Relaxed structures: BiVS4

In BiVS4, every V atom was replaced by Nb, Sb or Ta. Each began in the structure of BiVS4, and the atoms and the lattice relaxed within its symmetry.

BiSbS4 (P-6m2), unstable to distortion according to a learned potential, relaxed in PBE+D3(BJ) (VASP):
{"group": "P-6m2", "cell": {"a": 3.751, "c": 11.123}, "sites": [["Bi", "1e", "2/3", "1/3", 0], ["S", "2g", 0, 0, 0.1567], ["S", "2i", "2/3", "1/3", 0.3511], ["Sb", "1b", 0, 0, 0.5]]}
